Computed properties of ScAuPd (P4/mmm)

This crystal was modelled from ScAuAg (P4/mmm) by replacing Ag by Pd.

How was it computed?
The geometry is from r2SCAN (VASP, 450 eV cutoff) under symmetry constraints. Values from PBEsol (VASP), the machine-learned potential PET-OMAD-S and TM (VASP) follow a separate relaxation.

Computing times, on virtual CPUs of a shared AMD EPYC server
Method | k-points | One run
r2SCAN (VASP) | 10×10×4 | 4.4 min on 1 CPU
PBEsol (VASP) | 10×10×4 | 2.1 min on 1 CPU
TM (VASP) | 10×10×4 | 2.9 min on 8 CPUs
PET-OMAD-S | n/a | under 1 s on 1 CPU
One run is the wall time to compute the 6-atom cell from scratch, at fixed geometry with those k-points, plus any analysis of its bands, orbitals and charges, which differs between methods.

TM is Tao and Mo's meta-GGA, which comes from an expansion of the density matrix. The density of states is a broadened average over interpolated bands, and can be 20% or more from the value at the Fermi level itself.

Where are the atoms?
The crystal is tetragonal (P4/mmm). Its primitive cell in POSCAR format:
ScAuPd
1.0
3.4709 0 0
0 3.4709 0
0 0 8.7794
Sc Pd Au
2 2 2
Direct
0 0 0
0.5 0.5 0.5
0 0 0.3381
0 0 0.6619
0.5 0.5 0.1665
0.5 0.5 0.8335

What does the calculation predict?
Property | r2SCAN | PBEsol | PET-OMAD-S | TM
Formation energy (eV/atom) | −0.862 | −0.819 | −0.846 | −0.744
Volume per atom (Å³) | 17.63 | 17.12 | 17.06 | 17.30
Bulk modulus (GPa) | 133 | 141 | 131 | n/a
Density of states at E_F (states/eV per atom) | 0.54 | 0.59 | n/a | 0.59
Shear modulus (GPa) | 40 | 36 | 36 | n/a
Highest phonon at Γ (cm⁻¹) | n/a | 235 | 235 | n/a

It has no band gap in r2SCAN.

What is known of its stability?
At 0 K, PBEsol finds no imaginary vibration at the zone centre, though PET-OMAD-S finds a vibration that is very soft or unstable.